Relaxed structures: InGaAs2

The outermost plane of As on both faces of a (100) film of InGaAs2 was replaced by N, P or Sb. The film has 24 atoms in its cell. They relaxed, at the in-plane lattice that an earlier step gave it.

A (100) film of InGaAs2, about 12 Å thick ({11-20} on the underlying hexagonal axes), relaxed in PBEsol (VASP):
24
Lattice="7.2071 0 0 0 6.8027 0 0 0 23.3436" pbc="T T F"
As 6.604 0.71 6.115
As 3.995 4.366 6.464
In 6.234 3.145 6.909
Ga 4.599 6.613 7.1
In 0.603 0.053 8.378
As 0.745 4.226 8.543
As 3.086 0.989 8.621
Ga 3.097 3.493 8.577
As 6.499 0.834 10.547
Ga 4.164 0.071 10.666
In 6.588 3.467 10.679
As 4.105 4.385 10.655
In 0.619 0.066 12.665
As 3.102 0.984 12.689
Ga 3.043 3.472 12.677
As 0.708 4.236 12.797
As 4.121 4.391 14.723
Ga 4.11 0.091 14.766
As 6.462 0.825 14.8
In 6.604 3.455 14.965
Ga 2.608 3.212 16.244
In 0.973 6.547 16.435
As 3.212 0.965 16.879
As 0.603 4.111 17.229

A (100) film of InGaAs2, about 12 Å thick ({11-20} on the underlying hexagonal axes), with N for the outermost As, relaxed in PBEsol (VASP):
24
Lattice="7.2071 0 0 0 6.8027 0 0 0 24.1113" pbc="T T F"
As 4.131 4.392 6.886
N 6.33 0.815 7.387
In 6.153 2.88 7.465
Ga 4.786 6.626 7.615
In 0.558 0.049 8.78
As 0.756 4.202 8.811
As 3.051 0.995 8.94
Ga 3.114 3.516 8.974
Ga 4.13 0.112 11.029
As 6.485 0.853 10.974
In 6.635 3.5 11.005
As 4.135 4.414 11.045
In 0.572 0.098 13.106
As 3.072 1.012 13.066
Ga 3.077 3.513 13.082
As 0.722 4.254 13.137
Ga 4.093 0.115 15.138
As 4.156 4.396 15.172
As 6.451 0.801 15.3
In 6.649 3.451 15.331
Ga 2.421 3.224 16.496
In 1.054 6.282 16.646
N 0.878 4.216 16.724
As 3.076 0.991 17.225

A (100) film of InGaAs2, about 12 Å thick ({11-20} on the underlying hexagonal axes), with P for the outermost As, relaxed in PBEsol (VASP):
24
Lattice="7.2071 0 0 0 6.8027 0 0 0 24.1113" pbc="T T F"
P 6.56 0.731 6.644
As 4.017 4.375 6.857
In 6.218 3.106 7.327
Ga 4.632 6.617 7.508
In 0.597 0.051 8.766
As 0.748 4.223 8.913
As 3.081 0.989 8.995
Ga 3.1 3.495 8.962
As 6.496 0.835 10.937
Ga 4.159 0.074 11.047
As 4.109 4.387 11.04
In 6.595 3.47 11.055
In 0.612 0.069 13.056
As 3.098 0.986 13.071
Ga 3.049 3.476 13.064
As 0.711 4.236 13.175
Ga 4.107 0.094 15.149
As 4.126 4.39 15.116
As 6.459 0.821 15.198
In 6.61 3.452 15.345
Ga 2.575 3.215 16.603
In 0.989 6.507 16.784
As 3.191 0.974 17.255
P 0.647 4.133 17.467

A (100) film of InGaAs2, about 12 Å thick ({11-20} on the underlying hexagonal axes), with Sb for the outermost As, relaxed in PBEsol (VASP):
24
Lattice="7.2071 0 0 0 6.8027 0 0 0 24.1113" pbc="T T F"
Sb 6.673 0.687 6.248
As 3.949 4.353 6.837
In 6.258 3.24 7.238
Ga 4.526 6.61 7.438
In 0.62 0.053 8.752
As 3.095 0.987 9.025
Ga 3.083 3.485 8.958
As 0.734 4.229 8.963
As 6.506 0.825 10.917
As 4.092 4.376 11.036
Ga 4.177 0.057 11.057
In 6.568 3.453 11.084
In 0.639 0.052 13.028
As 3.116 0.974 13.076
Ga 3.03 3.458 13.054
As 0.701 4.226 13.194
As 6.473 0.828 15.148
As 4.112 4.388 15.086
Ga 4.124 0.083 15.154
In 6.588 3.454 15.359
Ga 2.681 3.208 16.674
In 0.949 6.641 16.873
As 3.258 0.951 17.275
Sb 0.534 4.089 17.864
